Monoclinic Cs2ThCl4I2 from first principles

Cs2ThCl4I2 was modelled from Cs2ThCl4Br2 (C2/m) by replacing Br by I.

Structure relaxed by r2SCAN in our DFT code. Also run on that structure: the hybrid HSE06 (VASP). Relaxed separately: PBEsol (our DFT code).

Computing times, on virtual CPUs of a shared AMD EPYC server
Method | k-points | One run
r2SCAN (our DFT code) | 4×4×4 | 62 s on 1 CPU
PBEsol (our DFT code) | 4×4×4 | 40 s on 1 CPU
HSE06 (VASP) | 2×2×2 | not given
One run is the wall time to compute the 9-atom cell from scratch, at fixed geometry with those k-points, plus any analysis of its bands, orbitals and charges, which differs between methods.

Spin-orbit coupling is left out of the properties listed below, though the crystal holds I and Th. The formation energy's elemental references include the I2 molecule.

The crystal is monoclinic (C2/m). Its primitive cell in extended XYZ format, in Å:
9
Lattice="7.2984 -3.9134 -0.0218 7.2984 3.9134 -0.0218 -0.1633 0 6.3146" pbc="T T T"
Cl 8.244 -1.949 1.527
Cl 6.19 1.949 4.744
Cl 6.19 -1.949 4.744
Cl 8.244 1.949 1.527
I 2.587 0 4.841
I 11.847 0 1.43
Cs 5.166 0 1.703
Cs 9.268 0 4.568
Th 0 0 0

Th has 4 Cl at 2.67 and 2 I at 3.12 Å.

At 0 K, r2SCAN finds no imaginary vibration at the zone centre, though the machine-learned potential SevenNet-0+D3(BJ) finds it unstable against strain.

Property | Method and value
Band gap (eV) | r2SCAN gives 4.31, HSE06 gives 5.18, PBEsol gives 3.99
Formation energy (eV/atom) | r2SCAN gives −2.267, PBEsol gives −2.018
Volume per atom (Å³) | r2SCAN gives 40.08, PBEsol gives 38.12
Mean static permittivity | r2SCAN gives 7.1, PBEsol gives 8.0
Bulk modulus (GPa) | PBEsol gives 10
Long-wavelength refractive index | r2SCAN gives 1.71, PBEsol gives 1.80

In r2SCAN the gap is nearly direct; the valence edge is mainly I p; the conduction edge is mainly Th f.